Relaxed structures: KNbO3

In KNbO3, a fraction x of the Nb atoms was replaced by Ta. Every composition used one cell of 10 atoms with 2 of these sites, and the atoms and the lattice relaxed.

K2TaNbO6 (Imm2), relaxed in PBE:
{"group": "Imm2", "cell": {"a": 5.742, "b": 8.006, "c": 5.762}, "sites": [["K", "4d", 0, 0.25, 0.5132], ["Nb", "2b", 0, 0.5, 0.0007], ["O", "4c", 0.2469, 0, 0.7811], ["O", "4c", 0.247, 0.5, 0.7809], ["O", "4d", 0, 0.2501, 0.0317], ["Ta", "2a", 0, 0, 0.0015]]}
